Tetragonal In2NiSn from first principles

In2NiSn was derived from In2CuSn (Cmmm; itself made from In by substitution) by replacing Cu by Ni.

Structure relaxed by PBE in the program Quantum ESPRESSO. Relaxed separately: the machine-learned potential PET-OMat-S.

Computing times, on virtual CPUs of a shared server
Method | k-points | One run
PBE (Quantum ESPRESSO) | 12×12×5 | 96 s on 6 CPUs
PET-OMat-S | n/a | under 1 s on 1 CPU
One run is the wall time to compute the 4-atom cell from scratch, at fixed geometry with those k-points, plus any analysis of its bands, orbitals and charges, which differs between methods.

A machine-learned potential finds that this structure, once disturbed, distorts and gains at least 63 meV per atom. The density of states is a broadened average over interpolated bands, and can be 20% or more from the value at the Fermi level itself. The properties listed below are for a state with no moment on Ni. The Fermi velocity is from interpolated bands, which at times puts it 10 to 20% too low.

Formation energy (eV/atom): PBE gives 0.032, PET-OMat-S gives 0.026
Volume per atom (Å³): PBE gives 21.15, PET-OMat-S gives 21.34
Bulk modulus (GPa): PET-OMat-S gives 58
Density of states at E_F (states/eV per atom): PBE gives 0.50
Mean Fermi velocity (10⁵ m/s): PBE gives 7.3

It has no band gap in PBE.

At 0 K, PET-OMat-S finds it unstable, with imaginary vibration at the zone centre (down to 50i cm⁻¹). In PBE it is unstable against its elements.

The crystal is tetragonal (P4/mmm). Its primitive cell in extended XYZ format, in Å:
4
Lattice="2.2389 -2.2389 0 2.2389 2.2389 0 0 0 8.4404" pbc="T T T"
Ni 0 0 0
In 2.239 0 6.842
In 2.239 0 1.599
Sn 0 0 4.22